Relaxed structures from a DFT study of K on Sn's site in SnO2 (P42/mnm)

They can include metastable forms and reference structures, such as a clean host or a free molecule. Learned potentials proposed many of the starting structures, and made any amorphous part.

A periodic cell (KO96Sn47, charge -3), relaxed in r2SCAN:
144
Lattice="-9.5187 -9.5187 0 9.5187 -9.5187 0 0 -9.5187 9.6027" pbc="T T T"
K -0.141 -18.888 -0.001
O -1.47 -15.73 -0.001
O 3.353 -15.66 -0.001
Sn 0.006 -14.302 -0.001
O 6.145 -12.868 -0.001
O -3.307 -12.821 -0.001
O -6.178 -11.004 -0.001
O -1.448 -10.976 -0.001
O 3.304 -10.972 -0.001
Sn -4.779 -9.513 -0.001
O -3.294 -8.072 -0.001
O 1.455 -8.069 -0.001
O -7.842 -7.986 -0.001
O 6.198 -8.041 0
O -1.446 -6.226 -0.001
Sn -4.758 -4.757 -0.001
Sn -0.006 -4.74 -0.001
Sn 4.732 -4.733 -0.001
O 1.485 -3.34 -0.001
O -1.53 -1.668 0
Sn -2.408 -16.633 1.63
Sn 2.405 -16.65 1.594
O -3.856 -15.178 1.591
O 0.926 -15.185 1.616
O -5.691 -13.348 1.61
O -0.919 -13.339 1.587
O 3.826 -13.346 1.617
Sn -7.155 -11.882 1.615
Sn -2.38 -11.902 1.599
Sn 2.383 -11.902 1.601
Sn 7.134 -11.919 1.594
O -3.813 -10.443 1.59
O 0.926 -10.444 1.595
O 5.666 -10.443 1.617
O -5.626 -8.58 1.625
O -0.922 -8.598 1.594
O 3.817 -8.602 1.586
Sn -2.38 -7.138 1.602
Sn 2.383 -7.139 1.599
O -3.825 -5.693 1.613
O 0.924 -5.704 1.591
O -0.939 -3.892 1.625
O -8.516 -10.518 1.82
O -1.08 -17.994 1.964
O -1.462 -20.53 3.214
Sn 0.008 -19.047 3.191
O 1.482 -17.568 3.209
O -3.453 -17.472 3.243
O -6.218 -15.735 3.209
O 3.312 -15.725 3.2
O -1.555 -15.597 3.239
Sn -4.763 -14.275 3.213
Sn -0.009 -14.271 3.201
Sn 4.761 -14.278 3.193
O -8.002 -12.912 3.232
O -3.304 -12.819 3.208
O 1.452 -12.821 3.199
O 6.205 -12.828 3.198
O -6.124 -11.037 3.231
O -1.453 -10.982 3.192
O 3.302 -10.971 3.199
Sn -4.742 -9.534 3.204
Sn 0 -9.519 3.2
Sn 4.75 -9.508 3.202
O -3.293 -8.071 3.204
O 1.461 -8.065 3.192
O -1.447 -6.227 3.205
Sn 0.013 -4.775 3.205
O -0.905 -22.857 4.794
O 0.93 -19.966 4.834
O -3.811 -19.947 4.789
O -0.924 -18.116 4.836
O 3.814 -18.137 4.791
Sn -2.374 -16.664 4.79
Sn 2.379 -16.667 4.791
O -3.839 -15.193 4.819
O 0.912 -15.225 4.79
O 5.681 -15.193 4.783
O -5.682 -13.356 4.816
O 3.837 -13.356 4.785
O -0.904 -13.338 4.808
Sn -7.14 -11.898 4.796
Sn -2.372 -11.901 4.809
Sn 2.379 -11.898 4.805
Sn 7.146 -11.901 4.791
O -3.811 -10.429 4.811
O 0.93 -10.447 4.768
O -0.923 -8.597 4.765
O 3.813 -8.618 4.81
Sn -2.374 -7.145 4.811
Sn 2.379 -7.148 4.811
O 0.912 -5.706 4.811
Sn -0.009 -23.79 6.4
O 1.452 -22.339 6.402
O -1.454 -20.5 6.409
O 3.303 -20.49 6.402
Sn -4.743 -19.052 6.397
Sn 0 -19.038 6.401
Sn 4.753 -19.027 6.399
O -3.293 -17.59 6.396
O 1.46 -17.584 6.409
O 6.065 -17.472 6.358
O -6.207 -15.724 6.402
O -1.447 -15.746 6.396
O 3.301 -15.735 6.392
O 7.965 -15.599 6.363
Sn -4.758 -14.278 6.408
Sn 0.014 -14.294 6.397
Sn 4.756 -14.275 6.388
O 1.517 -12.913 6.37
O -3.313 -12.828 6.404
O 6.215 -12.819 6.393
O -1.462 -11.012 6.387
O 3.395 -11.037 6.37
Sn 0.008 -9.528 6.411
O 1.482 -8.048 6.392
O 8.436 -17.997 7.638
O 1.003 -10.518 7.781
O 0.926 -24.704 7.986
O -0.919 -22.859 8.015
O 3.827 -22.864 7.984
Sn -2.38 -21.421 8.002
Sn 2.383 -21.42 8
O -3.814 -19.961 8.011
O 0.925 -19.963 8.005
O 5.667 -19.961 7.984
O -5.626 -18.098 7.976
O -0.922 -18.117 8.007
O 3.817 -18.121 8.014
Sn -2.381 -16.657 7.999
Sn 2.383 -16.657 8.002
Sn -7.113 -16.65 8.008
Sn 7.11 -16.633 7.972
O -3.825 -15.211 7.988
O 0.924 -15.223 8.01
O 5.663 -15.178 8.01
O -0.939 -13.411 7.976
O 3.828 -13.348 7.991
Sn -2.384 -11.918 8.007
Sn 2.364 -11.882 7.986
O 1.452 -22.341 9.602
Sn 0.002 -19.039 9.602
Sn 4.782 -19.044 9.602
O 3.302 -15.731 9.602

A periodic cell (KO96Sn47, charge -2, atomic moments summing to 0.8 μB), relaxed in r2SCAN:
144
Lattice="-9.5187 -9.5187 0 9.5187 -9.5187 0 0 -9.5187 9.6027" pbc="T T T"
O -1.48 -15.722 0.001
O 3.344 -15.668 0
Sn 0.01 -14.296 -0.001
O -3.311 -12.815 0
O 1.456 -12.822 0.001
O -6.19 -10.992 0.001
O -1.448 -10.974 0.001
O 3.306 -10.97 0
Sn -4.774 -9.511 0.001
Sn 0.006 -9.52 0.002
Sn 4.782 -9.531 -0.001
K 9.249 -9.27 0.011
O -3.293 -8.07 0.001
O 1.463 -8.069 0.001
O 6.255 -8.078 0.001
O -7.868 -7.998 0.001
O -1.446 -6.221 0.001
O 3.301 -6.2 0.001
Sn -4.763 -4.763 0
Sn -0.002 -4.742 0
O 1.482 -3.335 0.002
O -1.538 -1.654 0
Sn 2.402 -16.656 1.593
Sn -2.454 -16.585 1.617
O -3.884 -15.159 1.586
O 0.923 -15.189 1.616
O -5.703 -13.327 1.619
O -0.924 -13.346 1.591
O 3.832 -13.342 1.617
Sn -7.169 -11.866 1.611
Sn -2.38 -11.897 1.6
Sn 2.386 -11.9 1.601
Sn 7.13 -11.934 1.591
O -3.819 -10.444 1.594
O 0.929 -10.443 1.597
O 5.677 -10.44 1.615
O -5.629 -8.579 1.624
O -0.919 -8.593 1.594
O 3.841 -8.584 1.585
Sn -2.379 -7.136 1.601
Sn 2.385 -7.135 1.599
O -3.825 -5.69 1.614
O 0.928 -5.699 1.595
O -0.933 -3.885 1.625
O -8.564 -10.499 1.759
O -0.951 -17.827 2.009
O -1.472 -20.487 3.199
Sn 0.049 -19.072 3.223
O 1.507 -17.593 3.221
O -3.396 -17.508 3.219
O -6.217 -15.726 3.207
O 3.308 -15.72 3.198
O -1.545 -15.615 3.231
Sn -4.774 -14.258 3.216
Sn 0.004 -14.264 3.201
Sn 4.763 -14.278 3.194
O -8.02 -12.881 3.23
O -3.302 -12.819 3.209
O 1.456 -12.817 3.198
O 6.213 -12.825 3.204
O -6.155 -11.01 3.229
O -1.451 -10.978 3.194
O 3.303 -10.966 3.198
Sn -4.745 -9.528 3.205
Sn 0.001 -9.513 3.196
Sn 4.754 -9.512 3.2
O -3.291 -8.071 3.204
O 1.469 -8.065 3.193
O -1.447 -6.222 3.205
Sn 0.015 -4.774 3.206
O -0.901 -22.846 4.793
Sn -2.367 -21.407 4.792
O -3.818 -19.949 4.793
O -0.913 -18.116 4.828
O 3.832 -18.123 4.8
Sn -7.133 -16.661 4.809
Sn -2.377 -16.67 4.8
Sn 2.391 -16.659 4.795
O -3.84 -15.202 4.807
O 0.913 -15.224 4.788
O 5.674 -15.197 4.79
O -5.68 -13.353 4.821
O -0.908 -13.342 4.804
O 3.837 -13.347 4.785
Sn -7.13 -11.901 4.805
Sn -2.369 -11.894 4.81
Sn 2.382 -11.896 4.802
O 0.931 -10.452 4.763
O -3.815 -10.432 4.81
O -0.917 -8.592 4.772
O 3.836 -8.6 4.802
Sn -2.376 -7.143 4.803
O 0.913 -5.703 4.813
O 0.936 -19.976 4.852
Sn -0.004 -23.782 6.4
O 1.457 -22.339 6.406
O -1.451 -20.492 6.409
O 3.307 -20.487 6.408
Sn -4.747 -19.046 6.399
Sn 0.003 -19.031 6.413
Sn 4.756 -19.029 6.402
O -3.289 -17.593 6.4
O 1.469 -17.582 6.41
O 6.104 -17.492 6.374
O -6.209 -15.724 6.404
O -1.446 -15.746 6.395
O 3.302 -15.725 6.398
O 7.96 -15.593 6.362
Sn -4.753 -14.284 6.409
Sn 0.015 -14.294 6.397
Sn 4.75 -14.259 6.386
O 1.496 -12.882 6.374
O -3.307 -12.832 6.398
O 6.217 -12.814 6.393
O -1.467 -10.985 6.396
O 3.356 -11.004 6.378
Sn 0.03 -9.54 6.394
O 1.503 -8.072 6.385
O 8.52 -17.881 7.608
O 0.952 -10.497 7.85
O 0.919 -24.709 7.986
O -0.922 -22.86 8.014
O 3.832 -22.865 7.984
Sn -2.38 -21.415 8.002
Sn 2.387 -21.421 8.003
O -3.82 -19.962 8.009
O 0.93 -19.962 8.01
O 5.677 -19.958 7.987
O -5.628 -18.096 7.981
O -0.918 -18.111 8.012
O 3.839 -18.105 8.019
Sn -7.12 -16.656 8.01
Sn -2.378 -16.655 8.004
Sn 2.386 -16.654 8.005
Sn 7.083 -16.591 7.973
O -3.825 -15.214 7.989
O 0.927 -15.219 8.008
O 5.639 -15.163 8.018
O -0.935 -13.406 7.978
O 3.816 -13.325 7.982
Sn -2.386 -11.93 8.008
Sn 2.346 -11.865 7.995
Sn -4.815 -23.734 9.6
O 6.148 -22.393 9.6

A periodic cell (KO96Sn47, charge -3), relaxed in r2SCAN:
144
Lattice="-9.5187 -9.5187 0 9.5187 -9.5187 0 0 -9.5187 9.6027" pbc="T T T"
O -1.478 -15.712 0
Sn 0.006 -14.3 0
O 6.15 -12.882 0
O -3.305 -12.822 0
O 1.451 -12.818 0
O -6.188 -11.001 0
O -1.451 -10.972 0
O 3.301 -10.97 0
Sn -4.78 -9.514 0
Sn 0.001 -9.519 0
Sn 4.78 -9.524 0
K 9.51 -9.509 0
O -3.299 -8.068 0
O 1.453 -8.066 0
O 6.189 -8.037 0
O -7.911 -7.909 0
O -6.151 -6.154 0
O -1.45 -6.22 0
O 3.305 -6.215 0
Sn -4.759 -4.76 0
Sn 4.758 -4.758 0
Sn -0.006 -4.738 0
O 1.479 -3.327 0
O -1.597 -1.62 0
Sn -2.387 -16.651 1.624
Sn 2.398 -16.64 1.597
O -3.843 -15.192 1.601
O 0.933 -15.165 1.622
O -5.677 -13.362 1.602
O -0.921 -13.336 1.589
O 3.826 -13.346 1.617
Sn -7.135 -11.903 1.623
Sn -2.381 -11.901 1.599
Sn 2.383 -11.901 1.602
Sn 7.122 -11.917 1.597
O -3.815 -10.44 1.589
O 0.925 -10.443 1.594
O 5.649 -10.449 1.621
O -5.646 -8.588 1.622
O -0.924 -8.596 1.594
O 3.816 -8.599 1.589
Sn -2.381 -7.137 1.602
Sn 2.382 -7.137 1.599
O -3.825 -5.692 1.617
O 0.922 -5.702 1.589
O -0.934 -3.876 1.623
O -1.038 -18.008 1.897
O -8.485 -10.545 1.888
O -1.475 -20.517 3.213
Sn 0.001 -19.038 3.194
O 1.476 -17.559 3.212
O -3.425 -17.495 3.238
O -6.216 -15.736 3.208
O 3.314 -15.726 3.202
O -1.539 -15.616 3.238
Sn -4.759 -14.278 3.214
Sn -0.012 -14.266 3.204
Sn 4.76 -14.278 3.195
O -7.981 -12.938 3.237
O -3.302 -12.82 3.208
O 1.45 -12.816 3.202
O 6.205 -12.83 3.202
O -6.097 -11.058 3.237
O -1.456 -10.977 3.192
O 3.299 -10.97 3.201
Sn -4.746 -9.531 3.204
Sn 0.001 -9.519 3.199
Sn 4.748 -9.507 3.204
O -3.298 -8.069 3.202
O 1.458 -8.061 3.192
O -1.449 -6.223 3.202
Sn 0.012 -4.773 3.204
O -0.906 -22.852 4.792
O 0.928 -19.963 4.837
O -3.812 -19.943 4.791
O -0.927 -18.113 4.837
O 3.813 -18.133 4.791
Sn -2.376 -16.661 4.794
Sn 2.376 -16.663 4.793
O -3.838 -15.198 4.817
O 0.907 -15.224 4.791
O 5.681 -15.198 4.785
O -5.68 -13.358 4.817
O 3.838 -13.359 4.785
O -0.906 -13.333 4.811
Sn -7.142 -11.895 4.795
Sn -2.375 -11.895 4.809
Sn 2.377 -11.895 4.808
Sn 7.144 -11.895 4.793
O -3.812 -10.424 4.811
O 0.928 -10.444 4.765
O -0.926 -8.594 4.765
O 3.813 -8.614 4.811
Sn -2.376 -7.143 4.808
Sn 2.376 -7.144 4.809
O 0.907 -5.705 4.811
Sn -0.012 -23.785 6.399
O 1.45 -22.334 6.4
O -1.456 -20.496 6.411
O 3.299 -20.488 6.401
Sn -4.746 -19.05 6.399
Sn 0 -19.038 6.404
Sn 4.748 -19.026 6.399
O -3.298 -17.587 6.4
O 1.457 -17.58 6.411
O 6.094 -17.495 6.364
O -6.205 -15.726 6.4
O -1.449 -15.742 6.4
O 3.302 -15.736 6.394
O 7.981 -15.617 6.365
Sn -4.759 -14.278 6.407
Sn 0.013 -14.291 6.399
Sn 4.759 -14.278 6.388
O 1.537 -12.938 6.365
O -3.313 -12.83 6.4
O 6.216 -12.82 6.394
O 3.423 -11.059 6.365
O -1.474 -10.999 6.389
Sn 0.001 -9.519 6.409
O 1.476 -8.04 6.39
O 8.479 -18.01 7.706
O 1.034 -10.544 7.714
O 0.933 -24.683 7.98
O -0.922 -22.855 8.013
O 3.826 -22.865 7.985
Sn -2.381 -21.42 8.003
Sn 2.383 -21.42 8
O -3.815 -19.958 8.013
O 0.925 -19.962 8.008
O 5.65 -19.967 7.981
O -5.646 -18.107 7.981
O -0.924 -18.114 8.008
O 3.816 -18.117 8.013
Sn -2.381 -16.656 8
Sn 2.382 -16.656 8.003
Sn 7.132 -16.651 7.979
Sn -7.12 -16.64 8.006
O -3.825 -15.211 7.985
O 0.922 -15.221 8.013
O 5.676 -15.192 8.001
O -0.933 -13.395 7.98
O 3.841 -13.362 8
Sn -2.397 -11.917 8.006
Sn 2.384 -11.902 7.979

A periodic cell (KO48Sn23, charge -2, net moment 1 μB), relaxed in HSE06:
72
Lattice="9.5187 0 0 0 9.5187 0 0 0 9.6027" pbc="T T T"
O 6.264 1.42 0.002
O 8.039 3.294 0
O 1.476 6.181 0.003
O 3.319 8.033 0.001
K 9.288 0.199 0.067
O 3.901 0.937 1.603
Sn 2.411 2.378 1.586
Sn 7.002 2.483 1.581
O 0.931 3.83 1.6
O 5.612 3.892 1.596
O 8.579 5.616 1.613
O 3.808 5.714 1.629
Sn 7.12 7.085 1.584
Sn 2.353 7.156 1.615
O 5.68 8.58 1.604
O 0.975 8.522 1.801
O 8.6 1.25 2.024
O 1.512 1.438 3.212
O 6.153 1.501 3.187
O 3.295 3.311 3.201
O 8.029 3.316 3.183
Sn 0.023 4.741 3.194
Sn 4.725 4.783 3.21
O 1.504 6.146 3.235
O 6.212 6.205 3.205
O 3.356 8.019 3.235
O 8.047 8.057 3.184
Sn 4.765 9.501 3.197
Sn 0.099 9.425 3.276
O 3.835 0.896 4.787
O 8.625 0.892 4.779
Sn 7.151 2.339 4.778
Sn 2.39 2.359 4.801
O 0.894 3.783 4.792
O 5.67 3.829 4.763
O 3.849 5.672 4.811
O 8.625 5.694 4.771
Sn 2.399 7.112 4.815
Sn 7.159 7.14 4.792
O 5.717 8.609 4.791
O 0.949 8.545 4.865
O 6.119 1.52 6.34
O 7.961 3.416 6.32
O 1.514 1.447 6.391
O 3.309 3.305 6.391
Sn 4.774 4.738 6.387
Sn 9.515 4.744 6.384
O 1.498 6.131 6.373
O 6.217 6.196 6.38
O 3.365 8.018 6.378
O 8.045 8.024 6.393
Sn 0.011 9.506 6.447
Sn 4.764 9.507 6.391
O 8.492 1.096 7.658
Sn 7.109 2.414 7.947
O 3.812 5.704 7.944
O 0.961 8.527 7.852
O 3.898 0.935 7.991
Sn 2.404 2.377 8.007
O 0.909 3.819 7.984
O 5.656 3.839 8.003
O 8.582 5.624 7.983
Sn 7.127 7.098 8.001
Sn 2.338 7.163 7.985
O 5.682 8.586 7.986
O 1.664 1.528 9.601
O 3.34 3.38 9.597
Sn 0.005 4.746 9.594
Sn 4.677 4.826 9.578
O 6.131 6.155 9.592
O 7.962 7.842 9.601
Sn 4.759 9.493 9.594

A periodic cell (KO48Sn23, charge -3), relaxed in HSE06:
72
Lattice="9.5187 0 0 0 9.5187 0 0 0 9.6027" pbc="T T T"
Sn 4.758 0.01 0
K 9.402 0.134 0
O 6.209 1.479 0
O 1.692 1.561 0
O 8.056 3.306 0
O 3.352 3.397 0
Sn 4.734 4.798 0
Sn 9.517 4.768 0
O 1.476 6.202 0
O 6.135 6.18 0
O 7.97 7.843 0
O 3.326 8.05 0
O 3.879 0.939 1.617
Sn 2.412 2.406 1.596
Sn 7.115 2.408 1.633
O 0.922 3.849 1.608
O 5.671 3.86 1.609
O 8.586 5.645 1.615
O 3.824 5.704 1.628
Sn 7.126 7.121 1.596
Sn 2.365 7.162 1.623
O 5.679 8.607 1.609
O 1.009 8.522 1.841
O 8.444 1.047 1.949
Sn 0.004 0.003 3.194
Sn 4.766 0.006 3.209
O 1.49 1.489 3.203
O 3.308 3.32 3.212
O 7.98 3.422 3.246
Sn 0.002 4.76 3.208
Sn 4.756 4.772 3.209
O 1.511 6.14 3.236
O 6.205 6.222 3.21
O 3.389 8.013 3.236
O 8.046 8.027 3.207
O 6.092 1.558 3.25
O 3.795 0.887 4.802
O 8.598 0.927 4.802
Sn 2.376 2.372 4.802
Sn 7.149 2.378 4.801
O 0.895 3.804 4.802
O 5.67 3.869 4.802
O 3.839 5.687 4.801
O 8.632 5.72 4.802
Sn 7.153 7.146 4.802
Sn 2.374 7.154 4.802
O 0.931 8.601 4.802
O 5.726 8.636 4.802
Sn 0.004 0.003 6.41
Sn 4.766 0.006 6.394
O 1.49 1.489 6.401
O 6.091 1.558 6.353
O 3.308 3.32 6.391
O 7.981 3.421 6.357
Sn 0.002 4.76 6.395
Sn 4.756 4.772 6.394
O 1.512 6.139 6.367
O 6.204 6.223 6.394
O 3.39 8.013 6.367
O 8.046 8.027 6.396
O 8.442 1.045 7.654
O 1.008 8.522 7.762
O 3.879 0.939 7.986
Sn 2.413 2.406 8.007
Sn 7.115 2.408 7.97
O 0.922 3.849 7.996
O 5.671 3.86 7.994
O 8.586 5.645 7.988
O 3.824 5.704 7.976
Sn 7.126 7.121 8.007
Sn 2.365 7.162 7.981
O 5.68 8.607 7.995

A periodic cell (KO48Sn23, charge -2, net moment 1 μB), relaxed in HSE06:
72
Lattice="9.5187 0 0 0 9.5187 0 0 0 9.6027" pbc="T T T"
O 1.685 1.557 0
O 8.091 3.268 0.005
O 1.484 6.206 0.003
O 7.982 7.865 0.002
O 3.331 8.055 0.005
K 9.319 0.24 0.07
O 3.904 0.95 1.619
Sn 2.432 2.408 1.584
Sn 7.035 2.525 1.582
O 0.931 3.842 1.603
O 5.62 3.907 1.599
O 8.583 5.629 1.606
O 3.805 5.72 1.629
Sn 7.138 7.116 1.59
Sn 2.357 7.175 1.617
O 5.682 8.592 1.601
O 0.988 8.546 1.811
O 8.229 0.903 2.027
O 1.452 1.481 3.182
O 6.209 1.488 3.189
O 3.305 3.317 3.207
O 8.016 3.372 3.19
Sn 0.018 4.761 3.2
Sn 4.731 4.801 3.212
O 1.503 6.164 3.237
O 6.206 6.226 3.204
O 3.367 8.021 3.237
O 8.075 8.012 3.218
Sn 4.775 9.498 3.196
Sn 0.081 9.431 3.279
O 3.826 0.905 4.77
O 8.626 0.908 4.788
Sn 2.374 2.366 4.792
Sn 7.178 2.378 4.785
O 0.901 3.805 4.795
O 5.681 3.851 4.767
O 3.846 5.682 4.813
O 8.624 5.695 4.79
Sn 2.399 7.129 4.818
Sn 7.155 7.134 4.805
O 5.728 8.627 4.795
O 0.964 8.576 4.867
O 6.108 1.557 6.324
O 7.987 3.417 6.342
Sn 4.773 0.01 6.386
O 1.5 1.474 6.392
O 3.317 3.312 6.381
Sn 0.009 4.762 6.393
Sn 4.773 4.753 6.39
O 1.499 6.158 6.38
O 6.213 6.213 6.394
O 3.378 8.035 6.375
O 8.06 8.02 6.394
Sn 0.009 9.517 6.454
O 8.443 1.057 7.665
Sn 7.104 2.414 7.946
O 3.815 5.718 7.949
O 0.98 8.556 7.855
O 3.896 0.946 7.983
Sn 2.417 2.398 8.001
O 0.928 3.843 7.988
O 5.675 3.867 8.003
O 8.583 5.631 7.993
Sn 7.139 7.124 8.01
Sn 2.352 7.188 7.987
O 5.692 8.614 7.987
Sn 4.768 0.004 9.596
O 6.219 1.491 9.602
O 3.357 3.398 9.592
Sn 0.023 4.769 9.596
Sn 4.691 4.848 9.58
O 6.142 6.18 9.599

A periodic cell (KO48Sn23, charge -1, net moment 2 μB), relaxed in HSE06:
72
Lattice="9.5187 0 0 0 9.5187 0 0 0 9.6027" pbc="T T T"
O 3.912 0.911 1.579
Sn 2.407 2.339 1.561
Sn 6.995 2.448 1.58
O 0.918 3.786 1.584
O 5.602 3.851 1.568
O 8.567 5.569 1.599
O 3.792 5.694 1.633
Sn 7.118 7.046 1.565
Sn 2.32 7.136 1.593
O 5.679 8.543 1.587
O 0.935 8.515 1.708
O 8.616 1.258 1.991
O 1.518 1.397 3.192
O 6.157 1.454 3.181
O 3.298 3.276 3.181
O 8.029 3.264 3.192
Sn 0.017 4.705 3.182
Sn 4.739 4.734 3.192
O 1.48 6.123 3.209
O 6.218 6.164 3.194
O 3.33 8.002 3.202
O 8.044 8.025 3.166
Sn 0.085 9.405 3.208
Sn 4.755 9.462 3.179
O 8.634 0.838 4.776
O 3.857 0.875 4.779
Sn 2.401 2.325 4.779
Sn 7.14 2.276 4.777
O 0.896 3.747 4.779
O 5.684 3.789 4.78
O 3.849 5.641 4.779
O 8.602 5.63 4.781
Sn 2.404 7.071 4.778
Sn 7.161 7.109 4.78
O 0.952 8.49 4.78
O 5.71 8.57 4.778
O 1.485 6.122 6.349
Sn 0.081 9.411 6.349
O 1.522 1.394 6.363
O 6.163 1.448 6.376
O 3.297 3.277 6.375
O 8.034 3.258 6.365
Sn 0.02 4.706 6.377
Sn 4.739 4.734 6.367
O 6.218 6.164 6.364
O 3.331 8 6.355
O 8.04 8.03 6.393
Sn 4.756 9.461 6.379
O 8.63 1.281 7.563
O 0.931 8.513 7.845
O 3.793 5.694 7.926
O 3.915 0.912 7.978
Sn 2.408 2.339 7.995
Sn 6.994 2.444 7.98
O 0.919 3.786 7.974
O 5.604 3.85 7.989
O 8.567 5.569 7.957
Sn 7.118 7.046 7.993
Sn 2.319 7.138 7.965
O 5.679 8.543 7.972
K 9.214 0.22 9.576
O 6.299 1.351 9.582
O 1.653 1.478 9.579
O 8.012 3.264 9.581
O 3.329 3.352 9.58
Sn 0.001 4.71 9.58
Sn 4.628 4.831 9.58
O 6.12 6.119 9.581
O 1.464 6.15 9.58
O 7.967 7.806 9.581
O 3.3 7.997 9.58
Sn 4.747 9.442 9.58

A periodic cell (KO48Sn23, charge +1, net moment 4 μB), relaxed in HSE06:
72
Lattice="9.5187 0 0 0 9.5187 0 0 0 9.6027" pbc="T T T"
O 1.744 1.473 0.016
O 1.473 6.242 0.015
O 8.088 7.882 0.005
O 3.331 8.067 0.013
O 3.952 0.942 1.629
Sn 2.461 2.397 1.583
Sn 7.055 2.529 1.595
O 0.945 3.831 1.605
O 5.652 3.911 1.585
O 8.592 5.649 1.567
O 3.859 5.69 1.639
Sn 7.085 7.034 1.643
Sn 2.449 7.107 1.59
O 5.743 8.576 1.576
O 0.939 8.597 1.703
O 8.159 0.868 2.036
O 1.45 1.41 3.154
O 6.27 1.457 3.215
O 3.307 3.269 3.213
O 8.034 3.372 3.195
Sn 4.746 4.725 3.226
Sn 0.036 4.761 3.194
O 1.462 6.24 3.174
O 6.199 6.178 3.236
O 8.124 7.964 3.186
O 3.327 8.054 3.187
Sn 4.797 9.485 3.199
Sn 9.493 9.509 3.308
O 3.874 0.905 4.789
Sn 2.366 2.321 4.801
Sn 7.21 2.42 4.813
O 0.926 3.796 4.785
O 5.664 3.8 4.809
O 3.809 5.658 4.772
O 8.632 5.657 4.792
Sn 2.4 7.13 4.793
Sn 7.174 7.096 4.796
O 0.954 8.569 4.79
O 5.748 8.596 4.783
O 8.62 0.914 4.863
O 1.451 1.448 6.419
O 6.238 1.472 6.38
O 3.302 3.282 6.384
O 8.034 3.387 6.411
Sn 0.049 4.758 6.397
Sn 4.693 4.771 6.378
O 1.486 6.197 6.376
O 6.181 6.181 6.354
O 3.355 8.043 6.365
O 8.086 7.966 6.383
Sn 0.067 9.417 6.408
Sn 4.798 9.48 6.387
O 8.142 0.866 7.553
Sn 7.099 7.043 7.935
O 0.933 8.582 7.928
O 3.942 0.93 7.965
Sn 2.445 2.365 8.008
Sn 7.039 2.53 7.993
O 0.943 3.819 7.996
O 5.641 3.926 7.992
O 3.805 5.747 7.968
O 8.601 5.652 8.023
Sn 2.34 7.214 7.983
O 5.743 8.578 8.018
Sn 4.78 0.012 9.595
K 9.212 0.481 9.574
O 6.239 1.503 9.6
O 8.143 3.22 9.595
O 3.36 3.387 9.589
Sn 0.066 4.744 9.594
Sn 4.688 4.851 9.578
O 6.191 6.198 9.59

A periodic cell (KO48Sn23, net moment 1 μB), relaxed in HSE06:
72
Lattice="9.5187 0 0 0 9.5187 0 0 0 9.6027" pbc="T T T"
O 3.158 3.151 0.004
O 1.446 6.227 0.003
O 1.787 0.314 0.887
O 3.908 0.982 1.609
Sn 7.121 2.426 1.625
O 0.919 3.764 1.579
O 5.601 3.784 1.572
O 3.8 5.543 1.592
O 8.59 5.621 1.597
Sn 2.493 7.042 1.555
Sn 7.102 7.069 1.567
O 5.687 8.591 1.604
O 1.287 8.909 1.643
Sn 2.427 2.409 1.738
O 8.621 1.21 1.922
O 1.429 6.265 3.122
O 8.108 8.057 3.132
O 6.157 1.51 3.226
O 3.325 3.336 3.25
O 7.927 3.458 3.249
Sn 4.805 4.76 3.209
Sn 9.495 4.756 3.192
O 6.226 6.224 3.194
O 3.337 8.037 3.152
Sn 4.798 9.513 3.207
Sn 9.41 0.124 3.289
O 1.492 1.472 3.268
O 3.826 5.716 4.748
O 0.908 8.635 4.749
O 3.824 0.884 4.788
Sn 2.402 2.379 4.801
Sn 7.102 2.412 4.815
O 0.907 3.826 4.779
O 5.631 3.86 4.807
O 8.66 5.759 4.774
Sn 2.355 7.161 4.761
Sn 7.198 7.175 4.78
O 5.728 8.602 4.786
O 8.552 0.967 4.865
O 3.329 3.366 6.325
O 7.896 3.511 6.343
O 1.483 6.169 6.347
O 3.373 8.002 6.344
O 1.541 1.468 6.381
O 6.089 1.529 6.378
Sn 4.75 4.841 6.37
Sn 9.504 4.758 6.372
O 6.214 6.232 6.376
O 8.056 8.049 6.41
Sn 0.013 9.511 6.428
Sn 4.762 9.503 6.387
O 8.603 1.264 7.573
O 1.04 8.619 7.847
Sn 7.11 2.436 7.949
Sn 2.473 2.457 7.856
O 3.778 0.904 8.034
O 0.926 3.767 8.007
O 5.562 3.787 7.981
O 3.738 5.615 7.992
O 8.619 5.64 7.973
Sn 7.119 7.084 7.995
Sn 2.345 7.173 7.955
O 5.684 8.609 7.983
K 9.114 0.231 9.51
O 6.277 1.428 9.589
O 8.028 3.328 9.589
Sn 4.712 4.705 9.569
Sn 9.502 4.762 9.587
O 6.103 6.132 9.577
O 7.996 7.783 9.596
O 3.402 7.968 9.585
Sn 4.804 9.51 9.598
